Relaxed structures: Bi2AsSb3Se4Te5

A uniaxial stress strained a sheet of Bi2AsSb3Se4Te5 along a shortest lattice vector. Positive strain is tensile. The atoms and the rest of the lattice relaxed, so that the only stress is the imposed one.

A sheet of Bi2AsSb3Se4Te5, -2.4% uniaxial strain along a shortest lattice vector, relaxed in LDA:
15
Lattice="-1.996 -10.7276 0 3.992 0 0 0 0 20.0256" pbc="T T F"
Te 1.996 -6.149 6.516
Te 0 -9.439 6.614
Se 0 -2.46 6.664
As 1.996 -8.336 8.193
Sb 0 -4.785 8.17
Sb 1.996 -1.259 8.17
Se 1.996 -10.69 9.883
Se 0 -7.188 9.876
Se 1.996 -3.579 9.97
Sb 1.996 -5.974 11.715
Bi 0 -9.496 11.782
Bi 0 -2.331 11.819
Te 0 -4.813 13.499
Te 1.996 -8.209 13.585
Te 1.996 -1.113 13.668

A sheet of Bi2AsSb3Se4Te5, -1.2% uniaxial strain along a shortest lattice vector, relaxed in LDA:
15
Lattice="-2.0205 -10.6969 0 4.041 0 0 0 0 20.0256" pbc="T T F"
Te 2.021 -6.106 6.532
Te 0 -9.388 6.629
Se 0 -2.429 6.681
As 2.021 -8.297 8.2
Sb 0 -4.753 8.179
Sb 2.021 -1.24 8.178
Se 2.021 -10.659 9.883
Se 0 -7.168 9.876
Se 2.021 -3.569 9.971
Sb 2.021 -5.971 11.706
Bi 0 -9.482 11.773
Bi 0 -2.339 11.811
Te 0 -4.825 13.482
Te 2.021 -8.212 13.568
Te 2.021 -1.137 13.651

A sheet of Bi2AsSb3Se4Te5, +1.2% uniaxial strain along a shortest lattice vector, relaxed in LDA:
15
Lattice="-2.0696 -10.6335 0 4.1392 0 0 0 0 20.0256" pbc="T T F"
Te 2.07 -6.02 6.564
Te 0 -9.286 6.66
Se 0 -2.368 6.713
As 2.07 -8.218 8.215
Sb 0 -4.691 8.196
Sb 2.07 -1.202 8.195
Se 2.07 -10.596 9.885
Se 0 -7.126 9.876
Se 2.07 -3.548 9.973
Sb 2.07 -5.962 11.688
Bi 0 -9.452 11.755
Bi 0 -2.352 11.795
Te 0 -4.848 13.45
Te 2.07 -8.216 13.536
Te 2.07 -1.183 13.619

A sheet of Bi2AsSb3Se4Te5, +2.4% uniaxial strain along a shortest lattice vector, relaxed in LDA:
15
Lattice="-2.0941 -10.6006 0 4.1883 0 0 0 0 20.0256" pbc="T T F"
Te 2.094 -5.977 6.58
Te 0 -9.234 6.675
Se 0 -2.338 6.73
As 2.094 -8.179 8.222
Sb 0 -4.66 8.204
Sb 2.094 -1.184 8.204
Se 2.094 -10.563 9.886
Se 0 -7.104 9.877
Se 2.094 -3.537 9.974
Bi 0 -9.434 11.747
Sb 2.094 -5.957 11.68
Bi 0 -2.358 11.787
Te 0 -4.859 13.434
Te 2.094 -8.216 13.52
Te 2.094 -1.206 13.602

A sheet of Bi2AsSb3Se4Te5, +2.4% uniaxial strain along a shortest lattice vector, other dimensions held, relaxed in LDA:
15
Lattice="-2.0941 -10.666 0 4.1883 0 0 0 0 20.0256" pbc="T T F"
Te 2.094 -6.026 6.592
Te 0 -9.298 6.686
Se 0 -2.364 6.741
As 2.094 -8.233 8.227
Sb 0 -4.695 8.211
Sb 2.094 -1.199 8.209
Se 2.094 -10.633 9.887
Se 0 -7.146 9.879
Se 2.094 -3.557 9.972
Bi 0 -9.486 11.738
Sb 2.094 -5.988 11.675
Bi 0 -2.368 11.782
Te 0 -4.879 13.426
Te 2.094 -8.256 13.506
Te 2.094 -1.2 13.59
